Crystal record: Ba2InAsO6 (P4/mmm)

This crystal was built from Ba2BiVO6 (P4/mmm; itself made from BaZrO3 by substitution) by replacing Bi by In, then replacing V by As.

The DFT code relaxed the cell in PBEsol, with the DFT code's soft PAW datasets, plane waves to 420 eV, Gaussian smearing of 0.1 eV. A copy was also relaxed with the machine-learned potential PET-OMat-S.

Computing times, on virtual CPUs of a shared Intel Xeon (Granite Rapids) server
Method | k-points | One run
PBEsol | 8×8×4 | 28 s on 1 CPU
r2SCAN | 8×8×4 | 34 s on 1 CPU
PET-OMat-S | n/a | under 1 s on 1 CPU
One run is the wall time to compute the 10-atom cell from scratch, at fixed geometry with those k-points, plus any analysis of its bands, orbitals and charges, which differs between methods.

A machine-learned potential finds that this structure, once disturbed, distorts and gains at least 114 meV per atom. The density of states is a broadened average over interpolated bands, and can be 20% or more from the value at the Fermi level itself.

{"space_group": "P4/mmm (No. 123)", "abc_angstrom": [4.08, 4.08, 8.13], "angles": [90, 90, 90], "sites": [["O", "2f", 0, 0.5, 0], ["O", "2h", 0.5, 0.5, 0.2147], ["O", "2e", 0, 0.5, 0.5], ["As", "1c", 0.5, 0.5, 0], ["Ba", "2g", 0, 0, 0.2501], ["In", "1d", 0.5, 0.5, 0.5]]}

Property | PBEsol | PET-OMat-S
Formation energy (eV/atom) | −2.038 | n/a
Volume per atom (Å³) | 13.53 | 14.30
Bulk modulus (GPa) | n/a | 111
Density of states at E_F (states/eV per atom) | 0.04 | n/a
Highest phonon at Γ (cm⁻¹) | 718 | 691

It has no band gap in PBEsol, and the states at the Fermi level are mainly O p.

At 0 K, PBEsol finds it unstable, with imaginary vibration at the zone centre (down to 328i cm⁻¹).